La4In3Ga (R-3m)

This crystal was derived from La4Zn3Ga (R-3m) by replacing Zn by In.

How was it computed?
r2SCAN: meta-GGA DFT, gave the structure
HSE06: hybrid DFT, relaxed for itself
PBEsol: plane-wave DFT, relaxed for itself
HSEsol+SOC: hybrid DFT, relaxed for itself

Computing times, on virtual CPUs of a shared AMD EPYC server
Method | k-points | One run
r2SCAN | 8×8×8 | 94 s on 1 CPU
PBEsol | 8×8×8 | 60 s on 1 CPU
r2SCAN+SOC | 8×8×8 | 1.7 min on 2 CPUs
HSEsol+SOC | 7×7×7 | 3 min on 16 CPUs
HSE06 | 7×7×7 | 57 s on 12 CPUs
One run is the wall time to compute the 8-atom cell from scratch, at fixed geometry with those k-points, plus any analysis of its bands, orbitals and charges, which differs between methods.

HSE06 tends to make a metal's bands too wide and its moments too large, so a GGA is often nearer to measurement. HSEsol+SOC tends to make a metal's bands too wide and its moments too large, so a GGA is often nearer to measurement. HSEsol is HSE06's screened hybrid on PBEsol in place of PBE. The density of states is a broadened average over interpolated bands, and can be 20% or more from the value at the Fermi level itself.

Where are the atoms?
The crystal is trigonal (R-3m). Its primitive cell in extended XYZ format, in Å:
8
Lattice="5.5342 0 0 -2.7671 -4.7928 0 0 3.1952 -9.0256" pbc="T T T"
In 0 0 0
In 2.767 -1.598 -2.159
In 0 0 -6.867
Ga 2.767 1.598 -4.513
La 2.767 -1.598 -5.522
La 0 0 -3.504
La 2.767 1.598 -7.771
La 0 -3.195 -1.255

What does the calculation predict?
Property | r2SCAN | HSE06 | PBEsol | HSEsol+SOC
Formation energy (eV/atom) | −0.632 | −0.628 | −0.529 | n/a
Volume per atom (Å³) | 29.92 | 29.89 | 28.55 | 28.85
Bulk modulus (GPa) | n/a | n/a | 55 | n/a
Density of states at E_F (states/eV per atom) | 0.49 | 0.36 | 0.61 | 0.35
Shear modulus (GPa) | n/a | n/a | 23 | n/a
Debye temperature from elasticity (K) | n/a | n/a | 195 | n/a
Highest phonon at Γ (cm⁻¹) | 131 | 135 | 133 | n/a

It has no band gap in r2SCAN. It has none in HSEsol+SOC or HSE06 either.

What is known of its stability?
At 0 K, r2SCAN finds no imaginary vibration at the zone centre, though the machine-learned potential PET-OMAD-S finds almost no stiffness against one strain.